Computed properties of K2SCl4Br2 (I4/m)

The starting structure is a calculated one, made by putting other elements into a structure from the Materials Project or the Crystallography Open Database and relaxing it with the learned potential PET-OMat.

Method
r2SCAN: meta-GGA DFT (our DFT code), gave the structure
HSE06: hybrid DFT (our DFT code), at the r2SCAN geometry
PBEsol: plane-wave DFT (our DFT code), relaxed for itself

Computing times, on virtual CPUs of a shared Intel Xeon server
Method | k-points | One run
r2SCAN (our DFT code) | 5×5×5 | 2.2 min on 1 CPU
PBEsol (our DFT code) | 5×5×5 | 49 s on 1 CPU
r2SCAN+D4 (our DFT code) | 5×5×5 | 69 s on 1 CPU
r2SCAN-L (VASP) | 5×5×5 | not given
TPSS (Quantum ESPRESSO) | 5×5×5 | not given
HSE06 (our DFT code) | 3×3×3 | 1.9 min on 1 CPU
One run is the wall time to compute the 9-atom cell from scratch, at fixed geometry with those k-points, plus any analysis of its bands, orbitals and charges, which differs between methods.

The formation energy's elemental references include the Br2 molecule and the S8 molecule.

Structure
The crystal is tetragonal (I4/m). Its primitive cell in JSON:
{"lattice_angstrom": [[-3.4979, 3.4979, 5.0789], [3.4979, -3.4979, 5.0789], [3.4979, 3.4979, -5.0789]], "species": ["S", "Cl", "Cl", "Cl", "Cl", "K", "K", "Br", "Br"], "fractional": [[0.0, 0.0, 0.0], [0.2655, 0.2014, 0.4669], [0.7345, 0.7986, 0.5331], [0.2014, 0.7345, 0.9359], [0.7986, 0.2655, 0.0641], [0.75, 0.25, 0.5], [0.25, 0.75, 0.5], [0.2463, 0.2463, 0.0], [0.7537, 0.7537, 0.0]]}

Properties
Method | Band gap (eV) | Formation energy (eV/atom) | Volume per atom (Å³) | Mean static permittivity
r2SCAN | 1.93 | −1.114 | 27.62 | 9.1
HSE06 | 2.39 | n/a | n/a | n/a
PBEsol | 1.69 | −1.043 | 26.64 | 10.0

In r2SCAN the gap is indirect; the valence edge is mainly Br p and Cl p; the conduction edge is mainly S p and Br p.

Stability
At 0 K, r2SCAN finds no imaginary vibration at the zone centre.